Relaxed structures: Li2TaNbO6

A uniaxial stress strained Li2TaNbO6 along [100]. Positive strain is tensile. Indices refer to the conventional cell of the ordered crystal (C2/m). The atoms and the rest of the lattice relaxed, so that the only stress is the imposed one.

Li2TaNbO6 (C2/m), -2.4% uniaxial strain along [100], relaxed in PBEsol (VASP):
{"group": "C2/m", "cell": {"a": 4.918, "b": 9.688, "c": 10.08, "beta": 101.94}, "sites": [["Li", "8j", 0.0014, 0.3399, 0.2495], ["Nb", "4g", 0, 0.1546, 0], ["O", "4i", 0.2037, 0, 0.6039], ["O", "4i", 0.2059, 0, 0.1021], ["O", "8j", 0.2461, 0.2068, 0.8818], ["O", "8j", 0.2477, 0.2946, 0.6181], ["Ta", "4h", 0, 0.1554, 0.5]]}

Li2TaNbO6 (C2/m), -1.2% uniaxial strain along [100], relaxed in PBEsol (VASP):
{"group": "C2/m", "cell": {"a": 4.978, "b": 9.643, "c": 10.082, "beta": 102.11}, "sites": [["Li", "8j", 0.0015, 0.3394, 0.2496], ["Nb", "4g", 0, 0.1556, 0], ["O", "4i", 0.201, 0, 0.604], ["O", "4i", 0.2032, 0, 0.102], ["O", "8j", 0.2445, 0.207, 0.8817], ["O", "8j", 0.2494, 0.2945, 0.6182], ["Ta", "4h", 0, 0.1564, 0.5]]}

Li2TaNbO6 (C2/m), +1.2% uniaxial strain along [100], relaxed in PBEsol (VASP):
{"group": "C2/m", "cell": {"a": 5.098, "b": 9.553, "c": 10.101, "beta": 102.63}, "sites": [["Li", "8j", 0.0019, 0.3386, 0.2497], ["Nb", "4g", 0, 0.1577, 0], ["O", "4i", 0.1959, 0, 0.6043], ["O", "4i", 0.1981, 0, 0.1022], ["O", "8j", 0.2408, 0.2075, 0.8816], ["O", "8j", 0.2466, 0.2058, 0.3818], ["Ta", "4h", 0, 0.1583, 0.5]]}

Li2TaNbO6 (C2/m), +2.4% uniaxial strain along [100], relaxed in PBEsol (VASP):
{"group": "C2/m", "cell": {"a": 5.158, "b": 9.508, "c": 10.118, "beta": 102.99}, "sites": [["Li", "8j", 0.0021, 0.3383, 0.2497], ["Nb", "4g", 0, 0.1588, 0], ["O", "4i", 0.1935, 0, 0.6045], ["O", "4i", 0.1955, 0, 0.1024], ["O", "8j", 0.2384, 0.2078, 0.8816], ["O", "8j", 0.2444, 0.2059, 0.3819], ["Ta", "4h", 0, 0.1594, 0.5]]}

Li2TaNbO6 (C2/m), +2.4% uniaxial strain along [100], other dimensions held, relaxed in PBEsol (VASP):
{"group": "C2/m", "cell": {"a": 5.161, "b": 9.596, "c": 10.1, "beta": 102.65}, "sites": [["Li", "8j", 0.0026, 0.3371, 0.2497], ["Nb", "4g", 0, 0.158, 0], ["O", "4i", 0.1917, 0, 0.6038], ["O", "4i", 0.1941, 0, 0.1016], ["O", "8j", 0.2377, 0.2092, 0.8816], ["O", "8j", 0.2442, 0.2073, 0.382], ["Ta", "4h", 0, 0.1587, 0.5]]}
